Relaxed structures: Pb5Se3Te2

Films of Pb5Se3Te2 with (100) faces were cut to different thicknesses. Each has the bulk's composition, and bare surfaces. Indices refer to the conventional cell of the ordered crystal (C2/m). On the cubic axes of the simpler crystal in which Se and Te aren't told apart, (100) is of the type {211}. The in-plane lattice was held at the bulk's, and all atoms relaxed.

Pb5Se3Te2 (C2/m), relaxed in PBE (Quantum ESPRESSO):
{"group": "C2/m", "cell": {"a": 14.88, "b": 4.489, "c": 11.016, "beta": 119.46}, "sites": [["Pb", "2c", 0, 0, 0.5], ["Pb", "4i", 0.0889, 0.5, 0.8959], ["Pb", "4i", 0.1959, 0, 0.307], ["Se", "2a", 0, 0, 0], ["Se", "4i", 0.1014, 0.5, 0.4084], ["Te", "4i", 0.204, 0, 0.8045]]}

The (100) surface of Pb5Se3Te2 (C2/m), 6.5 Å film, relaxed in PBE (Quantum ESPRESSO):
10
Lattice="11.016 0 0 0 4.4886 0 0 0 18.2817" pbc="T T F"
Te 10.703 2.244 6.359
Pb 5.563 2.244 7.195
Pb 1.473 0 7.35
Se 7.106 0 8.222
Se 3.66 2.244 9.141
Pb 9.168 2.244 9.141
Se 0.213 0 10.059
Pb 5.846 0 10.932
Pb 1.756 2.244 11.087
Te 7.632 2.244 11.922

The (100) surface of Pb5Se3Te2 (C2/m), 12.9 Å film, relaxed in PBE (Quantum ESPRESSO):
20
Lattice="11.016 0 0 0 4.4886 0 0 0 24.754" pbc="T T F"
Te 10.985 2.244 6.393
Pb 5.556 2.244 6.937
Pb 1.479 0 7.797
Se 7.148 0 7.766
Pb 9.312 2.244 8.973
Se 3.752 2.244 9.149
Pb 5.383 0 10.322
Se 10.872 0 10.321
Pb 1.809 2.244 11.736
Te 7.415 2.244 11.766
Te 3.564 0 12.988
Pb 9.17 0 13.018
Se 0.107 2.244 14.433
Pb 5.596 2.244 14.432
Se 7.227 0 15.605
Pb 1.667 0 15.781
Se 3.831 2.244 16.987
Pb 9.5 2.244 16.957
Pb 5.423 0 17.817
Te 11.01 0 18.361

The (100) surface of Pb5Se3Te2 (C2/m), 19.4 Å film, relaxed in PBE (Quantum ESPRESSO):
30
Lattice="11.016 0 0 0 4.4886 0 0 0 31.2263" pbc="T T F"
Te 10.994 2.244 6.435
Pb 5.677 2.244 6.898
Pb 1.509 0 7.842
Se 7.278 0 7.771
Se 3.837 2.244 9.031
Pb 9.329 2.244 9.001
Pb 5.446 0 10.24
Se 10.915 0 10.372
Pb 1.684 2.244 11.783
Te 7.362 2.244 11.789
Te 3.655 0 12.963
Pb 9.178 0 13.103
Se 0.087 2.244 14.272
Pb 5.559 2.244 14.375
Pb 1.811 0 15.613
Se 7.319 0 15.613
Pb 9.079 2.244 16.851
Se 3.536 2.244 16.955
Pb 5.46 0 18.123
Te 10.984 0 18.263
Pb 1.939 2.244 19.444
Te 7.277 2.244 19.438
Se 3.723 0 20.854
Pb 9.192 0 20.986
Pb 5.31 2.244 22.226
Se 10.801 2.244 22.195
Pb 2.114 0 23.385
Se 7.36 0 23.456
Pb 8.962 2.244 24.328
Te 3.644 2.244 24.792
